Relaxed structures: ZrTiNbN3

In ZrTiNbN3, a fraction x of the Zr atoms was replaced by Hf. Every composition used one cell of 12 atoms with 2 of these sites, and the atoms and the lattice relaxed.

ZrTiNbN3 (I4mm), relaxed in r2SCAN:
{"group": "I4mm", "cell": {"a": 3.132, "c": 13.299}, "sites": [["N", "2a", 0, 0, 0.1689], ["N", "2a", 0, 0, 0.4973], ["N", "2a", 0, 0, 0.8343], ["Nb", "2a", 0, 0, 0.6746], ["Ti", "2a", 0, 0, 0.3264], ["Zr", "2a", 0, 0, 0.9985]]}

ZrTiNbN3 (I4mm), relaxed in HSE06:
{"group": "I4mm", "cell": {"a": 3.112, "c": 13.244}, "sites": [["N", "2a", 0, 0, 0.1679], ["N", "2a", 0, 0, 0.4977], ["N", "2a", 0, 0, 0.8355], ["Nb", "2a", 0, 0, 0.6757], ["Ti", "2a", 0, 0, 0.3246], ["Zr", "2a", 0, 0, 0.9987]]}

ZrTiNbN3 (I4mm), relaxed in HSE12s:
{"group": "I4mm", "cell": {"a": 3.105, "c": 13.2}, "sites": [["N", "2a", 0, 0, 0.1683], ["N", "2a", 0, 0, 0.4972], ["N", "2a", 0, 0, 0.8354], ["Nb", "2a", 0, 0, 0.6752], ["Ti", "2a", 0, 0, 0.3247], ["Zr", "2a", 0, 0, 0.9991]]}

HfZrTi2Nb2N6 (Amm2), relaxed in PBEsol (doubtful: it relaxed to a cell whose proportions differ from the given one's by over 8%):
{"group": "Amm2", "cell": {"a": 4.388, "b": 4.389, "c": 13.161}, "sites": [["Hf", "2a", 0, 0, 0.9982], ["N", "2a", 0, 0, 0.1678], ["N", "2a", 0, 0, 0.4975], ["N", "2a", 0, 0, 0.835], ["N", "2b", 0.5, 0, 0.3332], ["N", "2b", 0.5, 0, 0.6706], ["N", "2b", 0.5, 0, 0.9964], ["Nb", "2a", 0, 0, 0.6742], ["Nb", "2b", 0.5, 0, 0.1722], ["Ti", "2a", 0, 0, 0.3272], ["Ti", "2b", 0.5, 0, 0.8284], ["Zr", "2b", 0.5, 0, 0.4994]]}

HfZrTi2Nb2N6 (Amm2), relaxed in HSE06:
{"group": "Amm2", "cell": {"a": 4.393, "b": 4.393, "c": 13.249}, "sites": [["Hf", "2a", 0, 0, 0.0022], ["N", "2a", 0, 0, 0.1633], ["N", "2a", 0, 0, 0.5014], ["N", "2a", 0, 0, 0.8341], ["N", "2b", 0.5, 0, 0.0022], ["N", "2b", 0.5, 0, 0.3321], ["N", "2b", 0.5, 0, 0.6644], ["Nb", "2a", 0, 0, 0.3233], ["Nb", "2b", 0.5, 0, 0.824], ["Ti", "2a", 0, 0, 0.676], ["Ti", "2b", 0.5, 0, 0.1757], ["Zr", "2b", 0.5, 0, 0.5013]]}

HfZrTi2Nb2N6 (Amm2), relaxed in HSE12s:
{"group": "Amm2", "cell": {"a": 4.384, "b": 4.384, "c": 13.209}, "sites": [["Hf", "2a", 0, 0, 0.0019], ["N", "2a", 0, 0, 0.1634], ["N", "2a", 0, 0, 0.5016], ["N", "2a", 0, 0, 0.8339], ["N", "2b", 0.5, 0, 0.0026], ["N", "2b", 0.5, 0, 0.3318], ["N", "2b", 0.5, 0, 0.6643], ["Nb", "2a", 0, 0, 0.3234], ["Nb", "2b", 0.5, 0, 0.8243], ["Ti", "2a", 0, 0, 0.6761], ["Ti", "2b", 0.5, 0, 0.1758], ["Zr", "2b", 0.5, 0, 0.5008]]}

HfTiNbN3 (I4mm), relaxed in r2SCAN:
{"group": "I4mm", "cell": {"a": 3.113, "c": 13.303}, "sites": [["Hf", "2a", 0, 0, 0.0027], ["N", "2a", 0, 0, 0.163], ["N", "2a", 0, 0, 0.5013], ["N", "2a", 0, 0, 0.8346], ["Nb", "2a", 0, 0, 0.3228], ["Ti", "2a", 0, 0, 0.6755]]}

HfTiNbN3 (started in I4mm), relaxed in HSE12s:
{"group": "Fmm2", "cell": {"a": 4.375, "b": 4.376, "c": 13.218}, "sites": [["Hf", "4a", 0, 0, 0.9982], ["N", "4a", 0, 0, 0.166], ["N", "4a", 0, 0, 0.4985], ["N", "4a", 0, 0, 0.8369], ["Nb", "4a", 0, 0, 0.677], ["Ti", "4a", 0, 0, 0.3235]]}
